Relaxed structures: TaO2F

In TaO2F at 4.5 GPa, every F atom was replaced by H, Cl or Br. Each began in the structure of TaO2F, and the atoms and the lattice relaxed at 4.5 GPa within its symmetry.

TaO2F (P42/mmc), at 4.5 GPa, relaxed in WC (SIESTA):
{"group": "P4_2/mmc", "cell": {"a": 3.912, "c": 7.659}, "sites": [["F", "2c", 0, 0.5, 0], ["O", "2d", 0, 0.5, 0.5], ["O", "2e", 0, 0, 0.25], ["Ta", "2a", 0, 0, 0]]}

TaO2H (P42/mmc), at 4.5 GPa, relaxed in PBE (ABINIT):
{"group": "P4_2/mmc", "cell": {"a": 3.827, "c": 7.719}, "sites": [["H", "2c", 0, 0.5, 0], ["O", "2d", 0, 0.5, 0.5], ["O", "2e", 0, 0, 0.25], ["Ta", "2a", 0, 0, 0]]}

TaO2H (P42/mmc), at 4.5 GPa, relaxed in WC (SIESTA):
{"group": "P4_2/mmc", "cell": {"a": 3.796, "c": 7.666}, "sites": [["H", "2c", 0, 0.5, 0], ["O", "2d", 0, 0.5, 0.5], ["O", "2e", 0, 0, 0.25], ["Ta", "2a", 0, 0, 0]]}

TaO2Cl (P42/mmc), at 4.5 GPa, relaxed in PBE (ABINIT):
{"group": "P4_2/mmc", "cell": {"a": 4.408, "c": 7.686}, "sites": [["Cl", "2c", 0, 0.5, 0], ["O", "2d", 0, 0.5, 0.5], ["O", "2e", 0, 0, 0.25], ["Ta", "2a", 0, 0, 0]]}

TaO2Cl (P42/mmc), at 4.5 GPa, relaxed in WC (SIESTA):
{"group": "P4_2/mmc", "cell": {"a": 4.367, "c": 7.63}, "sites": [["Cl", "2c", 0, 0.5, 0], ["O", "2d", 0, 0.5, 0.5], ["O", "2e", 0, 0, 0.25], ["Ta", "2a", 0, 0, 0]]}

TaO2Br (P42/mmc), at 4.5 GPa, relaxed in PBE (ABINIT):
{"group": "P4_2/mmc", "cell": {"a": 4.608, "c": 7.672}, "sites": [["Br", "2c", 0, 0.5, 0], ["O", "2d", 0, 0.5, 0.5], ["O", "2e", 0, 0, 0.25], ["Ta", "2a", 0, 0, 0]]}

TaO2Br (P42/mmc), at 4.5 GPa, relaxed in WC (SIESTA):
{"group": "P4_2/mmc", "cell": {"a": 4.558, "c": 7.616}, "sites": [["Br", "2c", 0, 0.5, 0], ["O", "2d", 0, 0.5, 0.5], ["O", "2e", 0, 0, 0.25], ["Ta", "2a", 0, 0, 0]]}
